Relaxed structures: LuPO4

In LuPO4, a fraction x of the Lu atoms was replaced by Y. Every composition used one cell of 12 atoms with 2 of these sites, and the atoms and the lattice relaxed.

YLuP2O8 (I-4m2), relaxed in PBE (GPAW):
{"group": "I-4m2", "cell": {"a": 6.934, "c": 6.032}, "sites": [["Lu", "2c", 0, 0.5, 0.25], ["O", "8i", 0, 0.1762, 0.3381], ["O", "8i", 0, 0.3252, 0.9135], ["P", "2b", 0, 0, 0.5], ["P", "2d", 0, 0.5, 0.75], ["Y", "2a", 0, 0, 0]]}
